Computed properties of CuInAsCl (R3m)

This crystal was modelled from CuGaAsCl (R3m; itself made from CdS by substitution) by replacing Ga by In.

How was it computed?
PBE+D3(BJ): plane-wave DFT (VASP), gave the structure

Computing times, on virtual CPUs of a shared Intel Xeon (Granite Rapids) server
Method | k-points | One run
PBE+D3(BJ) (VASP) | 10×10×10 | not given
r2SCAN+D3(BJ) (our DFT code) | 10×10×10 | 3 min on 1 CPU
HSE06 (our DFT code) | 6×6×6 | 3.9 min on 2 CPUs
One run is the wall time to compute the 4-atom cell from scratch, at fixed geometry with those k-points, plus any analysis of its bands, orbitals and charges, which differs between methods.

A machine-learned potential finds that this structure, once disturbed, distorts and gains at least 148 meV per atom. The density of states is a broadened average over interpolated bands, and can be 20% or more from the value at the Fermi level itself. The Fermi velocity is from interpolated bands, which at times puts it 10 to 20% too low.

Where are the atoms?
data_CuInAsCl
_symmetry_space_group_name_H-M 'R3m'
_symmetry_Int_Tables_number 160
_cell_length_a 4.074
_cell_length_b 4.074
_cell_length_c 20.997
_cell_angle_alpha 90
_cell_angle_beta 90
_cell_angle_gamma 120
loop_
_atom_site_label
_atom_site_fract_x
_atom_site_fract_y
_atom_site_fract_z
Cl1 0 0 0.3839
Cu1 0 0 0.5282
In1 0 0 0.9811
As1 0 0 0.8568

What does the calculation predict?
Method | Formation energy (eV/atom) | Volume per atom (Å³) | Density of states at E_F (states/eV per atom) | Mean Fermi velocity (10⁵ m/s)
PBE+D3(BJ) | −0.071 | 25.14 | 0.46 | 3.9

It has no band gap in PBE+D3(BJ). With 14×14×14 k-points in place of 10×10×10, PBE+D3(BJ) gives a density of states at E_F of 0.50 states/eV per atom.